Relaxed structures: RhPdBi4

Films of RhPdBi4 with (101) faces were cut to different thicknesses. Each has the bulk's composition, and bare surfaces. Indices refer to the conventional cell of the ordered crystal (P4/mmm). On the cubic axes of the simpler crystal in which Rh and Pd aren't told apart, (101) is of the type {111}. The in-plane lattice was held at the bulk's, and all atoms relaxed.

The (101) surface of RhPdBi4 (P4/mmm), 3.9 Å film, relaxed in r2SCAN:
6
Lattice="8.2722 0 0 0 4.7633 0 0 0 14.9734" pbc="T T F"
Bi 8.206 0 6.596
Bi 4.22 2.382 6.558
Rh 5.526 0 7.487
Pd 1.39 2.382 7.487
Bi 2.846 0 8.378
Bi 6.832 2.382 8.416

The (101) surface of RhPdBi4 (P4/mmm), 3.9 Å film, relaxed in PBEsol:
6
Lattice="8.1974 0 0 0 4.726 0 0 0 14.9734" pbc="T T F"
Bi 8.138 0 6.613
Bi 4.179 2.363 6.567
Rh 5.476 0 7.487
Pd 1.377 2.363 7.487
Bi 2.814 0 8.361
Bi 6.773 2.363 8.407

The (101) surface of RhPdBi4 (P4/mmm), 7.7 Å film, relaxed in r2SCAN:
12
Lattice="8.2722 0 0 0 4.7633 0 0 0 18.8354" pbc="T T F"
Bi 8.185 0 6.537
Bi 4.252 2.382 6.644
Pd 1.399 2.382 7.459
Rh 5.555 0 7.616
Bi 2.795 0 8.371
Bi 6.921 2.382 8.389
Bi 1.384 2.382 10.447
Bi 5.511 0 10.464
Rh 2.751 0 11.22
Pd 6.907 2.382 11.377
Bi 4.054 2.382 12.192
Bi 0.121 0 12.298

The (101) surface of RhPdBi4 (P4/mmm), 7.7 Å film, relaxed in PBEsol:
12
Lattice="8.1974 0 0 0 4.726 0 0 0 18.8354" pbc="T T F"
Bi 8.129 0 6.585
Bi 4.209 2.363 6.665
Pd 1.384 2.363 7.468
Rh 5.506 0 7.613
Bi 2.767 0 8.39
Bi 6.85 2.363 8.424
Bi 5.464 0 10.446
Bi 1.381 2.363 10.411
Rh 2.725 0 11.222
Pd 6.847 2.363 11.367
Bi 4.022 2.363 12.171
Bi 0.102 0 12.251

The (101) surface of RhPdBi4 (P4/mmm), 11.6 Å film, relaxed in r2SCAN:
18
Lattice="8.2722 0 0 0 4.7633 0 0 0 22.6974" pbc="T T F"
Bi 8.152 0 6.519
Bi 4.255 2.382 6.635
Pd 1.41 2.382 7.465
Rh 5.536 0 7.576
Bi 2.779 0 8.374
Bi 6.95 2.382 8.391
Bi 5.485 0 10.396
Bi 1.446 2.382 10.47
Rh 2.78 0 11.349
Pd 6.916 2.382 11.349
Bi 4.113 2.382 12.228
Bi 0.075 0 12.301
Bi 2.781 0 14.323
Bi 6.882 2.382 14.307
Rh 0.024 0 15.122
Pd 4.15 2.382 15.233
Bi 1.305 2.382 16.063
Bi 5.68 0 16.179

The (101) surface of RhPdBi4 (P4/mmm), 11.6 Å film, relaxed in PBEsol:
18
Lattice="8.1974 0 0 0 4.726 0 0 0 22.6974" pbc="T T F"
Bi 8.101 0 6.571
Bi 4.211 2.363 6.678
Pd 1.395 2.363 7.488
Rh 5.489 0 7.586
Bi 2.75 0 8.414
Bi 6.885 2.363 8.436
Bi 5.444 0 10.402
Bi 1.432 2.363 10.456
Rh 2.755 0 11.349
Pd 6.853 2.363 11.349
Bi 4.078 2.363 12.242
Bi 0.066 0 12.295
Bi 2.759 0 14.283
Bi 6.822 2.363 14.261
Rh 0.02 0 15.111
Pd 4.115 2.363 15.21
Bi 1.299 2.363 16.02
Bi 5.606 0 16.126

The (101) surface of RhPdBi4 (P4/mmm), 15.4 Å film, relaxed in r2SCAN:
24
Lattice="8.2722 0 0 0 4.7633 0 0 0 26.5595" pbc="T T F"
Bi 8.152 0 6.488
Bi 4.271 2.382 6.611
Pd 1.396 2.382 7.441
Rh 5.552 0 7.56
Bi 2.77 0 8.357
Bi 6.949 2.382 8.392
Bi 5.476 0 10.379
Bi 1.461 2.382 10.445
Rh 2.767 0 11.318
Pd 6.935 2.382 11.344
Bi 0.054 0 12.319
Bi 4.137 2.382 12.257
Bi 2.76 0 14.241
Bi 6.948 2.382 14.303
Rh 0.046 0 15.242
Pd 4.151 2.382 15.215
Bi 1.352 2.382 16.114
Bi 5.61 0 16.18
Bi 0.043 0 18.203
Bi 4.136 2.382 18.167
Rh 5.534 0 19
Pd 1.418 2.382 19.119
Bi 6.815 2.382 19.949
Bi 2.934 0 20.072

The (101) surface of RhPdBi4 (P4/mmm), 15.4 Å film, relaxed in PBEsol:
24
Lattice="8.1974 0 0 0 4.726 0 0 0 26.5595" pbc="T T F"
Bi 8.107 0 6.551
Bi 4.222 2.363 6.655
Pd 1.386 2.363 7.477
Rh 5.504 0 7.584
Bi 2.746 0 8.409
Bi 6.882 2.363 8.444
Bi 5.438 0 10.398
Bi 1.444 2.363 10.448
Rh 2.749 0 11.332
Pd 6.872 2.363 11.353
Bi 0.051 0 12.329
Bi 4.104 2.363 12.282
Bi 2.737 0 14.231
Bi 6.881 2.363 14.277
Rh 0.039 0 15.227
Pd 4.114 2.363 15.206
Bi 1.344 2.363 16.112
Bi 5.547 0 16.161
Bi 4.104 2.363 18.115
Bi 0.042 0 18.151
Rh 5.481 0 18.976
Pd 1.402 2.363 19.082
Bi 6.763 2.363 19.905
Bi 2.879 0 20.009
